Relaxed structures: CuAl4

In CuAl4, one Al atom in 20 (next to 12 Al) was replaced by Si, Ga or Ge. All runs used one cell of 25 atoms, in which the atoms and the lattice relaxed.

CuAl4 (I4/mmm), relaxed in r2SCAN (VASP):
{"group": "I4/mmm", "cell": {"a": 2.806, "c": 18.774}, "sites": [["Al", "4e", 0, 0, 0.0886], ["Al", "4e", 0, 0, 0.3034], ["Cu", "2b", 0, 0, 0.5]]}

Si substituting for Al (next to 12 Al) in CuAl4 (I4/mmm), 1 in 20, relaxed in r2SCAN (VASP):
{"group": "I4", "cell": {"a": 6.252, "c": 18.793}, "sites": [["Al", "2a", 0, 0, 0.0966], ["Al", "2a", 0, 0, 0.3113], ["Al", "2a", 0, 0, 0.4888], ["Al", "8c", 0.0993, 0.7011, 0.8111], ["Al", "8c", 0.0996, 0.6999, 0.9886], ["Al", "8c", 0.1001, 0.7004, 0.5969], ["Al", "8c", 0.1017, 0.6996, 0.2037], ["Cu", "2a", 0, 0, 0.8998], ["Cu", "8c", 0.1013, 0.7005, 0.3998], ["Si", "2a", 0, 0, 0.7026]]}

Si substituting for Al (next to 12 Al) in CuAl4 (I4/mmm), 1 in 20, relaxed in PBEsol (GPAW):
{"group": "I4", "cell": {"a": 6.285, "c": 18.896}, "sites": [["Al", "2a", 0, 0, 0.2965], ["Al", "2a", 0, 0, 0.5119], ["Al", "2a", 0, 0, 0.6882], ["Al", "8c", 0.0993, 0.701, 0.0118], ["Al", "8c", 0.0996, 0.6999, 0.1879], ["Al", "8c", 0.1001, 0.7004, 0.7968], ["Al", "8c", 0.1024, 0.6994, 0.4039], ["Cu", "2a", 0, 0, 0.0997], ["Cu", "8c", 0.1012, 0.7006, 0.5999], ["Si", "2a", 0, 0, 0.9027]]}

Ga substituting for Al (next to 12 Al) in CuAl4 (I4/mmm), 1 in 20, relaxed in r2SCAN (VASP):
{"group": "I4", "cell": {"a": 6.279, "c": 18.801}, "sites": [["Al", "2a", 0, 0, 0.2961], ["Al", "2a", 0, 0, 0.5114], ["Al", "2a", 0, 0, 0.6891], ["Al", "8c", 0.098, 0.7, 0.4035], ["Al", "8c", 0.0994, 0.6999, 0.1883], ["Al", "8c", 0.1001, 0.6993, 0.012], ["Al", "8c", 0.1008, 0.6992, 0.7959], ["Cu", "2a", 0, 0, 0.0999], ["Cu", "8c", 0.1009, 0.7012, 0.6002], ["Ga", "2a", 0, 0, 0.9036]]}

Ga substituting for Al (next to 12 Al) in CuAl4 (I4/mmm), 1 in 20, relaxed in PBEsol (GPAW):
{"group": "I4", "cell": {"a": 6.316, "c": 18.891}, "sites": [["Al", "2a", 0, 0, 0.2958], ["Al", "2a", 0, 0, 0.5122], ["Al", "2a", 0, 0, 0.6884], ["Al", "8c", 0.0977, 0.7, 0.4037], ["Al", "8c", 0.0993, 0.6998, 0.1876], ["Al", "8c", 0.1001, 0.6991, 0.0128], ["Al", "8c", 0.1007, 0.6993, 0.7958], ["Cu", "2a", 0, 0, 0.0998], ["Cu", "8c", 0.1008, 0.7014, 0.6002], ["Ga", "2a", 0, 0, 0.9039]]}

Ge substituting for Al (next to 12 Al) in CuAl4 (I4/mmm), 1 in 20, relaxed in r2SCAN (VASP):
{"group": "I4", "cell": {"a": 6.275, "c": 18.856}, "sites": [["Al", "2a", 0, 0, 0.0959], ["Al", "2a", 0, 0, 0.3117], ["Al", "2a", 0, 0, 0.4892], ["Al", "8c", 0.0958, 0.7007, 0.2037], ["Al", "8c", 0.0994, 0.7001, 0.988], ["Al", "8c", 0.1002, 0.6988, 0.8126], ["Al", "8c", 0.1014, 0.6984, 0.5955], ["Cu", "2a", 0, 0, 0.8996], ["Cu", "8c", 0.1015, 0.7018, 0.4003], ["Ge", "2a", 0, 0, 0.7032]]}

Ge substituting for Al (next to 12 Al) in CuAl4 (I4/mmm), 1 in 20, relaxed in PBEsol (GPAW):
{"group": "I4", "cell": {"a": 6.308, "c": 18.955}, "sites": [["Al", "2a", 0, 0, 0.2957], ["Al", "2a", 0, 0, 0.5122], ["Al", "2a", 0, 0, 0.6885], ["Al", "8c", 0.0963, 0.7005, 0.4038], ["Al", "8c", 0.0993, 0.7, 0.1873], ["Al", "8c", 0.1001, 0.6988, 0.0132], ["Al", "8c", 0.1013, 0.6988, 0.7955], ["Cu", "2a", 0, 0, 0.0995], ["Cu", "8c", 0.1016, 0.7021, 0.6002], ["Ge", "2a", 0, 0, 0.9039]]}
